Relaxed structures: Y2Sc3N5

Biaxial strain was applied to Y2Sc3N5 in the (0001) plane. Positive strain is tensile. Indices refer to the conventional cell of the ordered crystal (R-3m). On the cubic axes of the simpler crystal in which Sc and Y aren't told apart, (0001) is of the type {111}. The atoms and the rest of the lattice relaxed, so that the only stress is the imposed one.

Y2Sc3N5 (R-3m), -0.5% biaxial strain in the (0001) plane, relaxed in LDA (VASP):
{"group": "R-3m", "cell": {"a": 3.233, "c": 39.889}, "sites": [["N", "3a", 0, 0, 0], ["N", "6c", 0, 0, 0.1983], ["N", "6c", 0, 0, 0.3966], ["Sc", "3b", 0, 0, 0.5], ["Sc", "6c", 0, 0, 0.3017], ["Y", "6c", 0, 0, 0.0991]]}

Y2Sc3N5 (R-3m), +0.5% biaxial strain in the (0001) plane, relaxed in LDA (VASP):
{"group": "R-3m", "cell": {"a": 3.266, "c": 39.685}, "sites": [["N", "3a", 0, 0, 0], ["N", "6c", 0, 0, 0.1984], ["N", "6c", 0, 0, 0.3967], ["Sc", "3b", 0, 0, 0.5], ["Sc", "6c", 0, 0, 0.3017], ["Y", "6c", 0, 0, 0.0991]]}

Y2Sc3N5 (R-3m), +1% biaxial strain in the (0001) plane, relaxed in LDA (VASP):
{"group": "R-3m", "cell": {"a": 3.282, "c": 39.583}, "sites": [["N", "3a", 0, 0, 0], ["N", "6c", 0, 0, 0.1984], ["N", "6c", 0, 0, 0.3967], ["Sc", "3b", 0, 0, 0.5], ["Sc", "6c", 0, 0, 0.3017], ["Y", "6c", 0, 0, 0.0991]]}

Y2Sc3N5 (R-3m), +1% biaxial strain in the (0001) plane, other dimensions held, relaxed in LDA (VASP):
{"group": "R-3m", "cell": {"a": 3.282, "c": 39.786}, "sites": [["N", "3a", 0, 0, 0], ["N", "6c", 0, 0, 0.1984], ["N", "6c", 0, 0, 0.3967], ["Sc", "3b", 0, 0, 0.5], ["Sc", "6c", 0, 0, 0.3017], ["Y", "6c", 0, 0, 0.0992]]}
